Monoclinic YZr2Ni3Al3 from first principles

YZr2Ni3Al3 was derived from YZr2Ni3Al3 (Amm2; itself made from ZrNiAl by substitution) by rearranging the Y and Zr atoms into a pattern of space group Cm.

We optimised the atoms and lattice with plane-wave PBE in VASP, keeping the symmetry. For comparison we relaxed it with the machine-learned potential PET-OMat-S.

Computing times, on virtual CPUs of a shared server
Method | k-points | One run
PBE (VASP) | 5×5×5 | 3 min on 8 CPUs
PET-OMat-S | n/a | under 1 s on 1 CPU
One run is the wall time to compute the 18-atom cell from scratch, at fixed geometry with those k-points, plus any analysis of its bands, orbitals and charges, which differs between methods.

The density of states is a broadened average over interpolated bands, and can be 20% or more from the value at the Fermi level itself. The properties listed below are for a state with no moment on Ni. The k-mesh alone can make changes of about 3% in the density of states, so its trend here is hardly resolved.

The crystal is monoclinic (Cm). Its primitive cell in POSCAR format:
YZr2Ni3Al3
1.0
0 0.0059 6.9938
-7.1439 0 0
3.5719 -6.0347 3.4918
Al Ni Y Zr
6 6 2 4
Direct
0.2406 0.0132 0.0054
0.2406 0.4922 0.0054
0.7549 0.6094 0.2459
0.7549 0.1365 0.2459
0.9998 0.384 0.7511
0.9998 0.8671 0.7511
0.0029 0.7575 0.015
0.995 0.2451 0.9901
0.3253 0.1995 0.3348
0.3253 0.6354 0.3348
0.6726 0.8291 0.661
0.6726 0.3319 0.661
0.5742 0.7553 0.0106
0.4141 0.0372 0.5745
0.5969 0.2434 0.9868
0.4085 0.549 0.598
0.9996 0.9572 0.4144
0.993 0.4571 0.4142

Method | Formation energy (eV/atom) | Volume per atom (Å³) | Bulk modulus (GPa) | Density of states within 0.4 eV of E_F (states/eV per atom)
PBE | −0.637 | 16.76 | n/a | 0.60
PET-OMat-S | −0.632 | 16.69 | 115 | n/a

It has no band gap in PBE, and the states at the Fermi level are mainly Ni d and Zr d.

At 0 K, PET-OMat-S finds no imaginary vibration in a supercell of 36 atoms. In PBE another ordering, of space group Ima2, lies 8 meV/atom lower.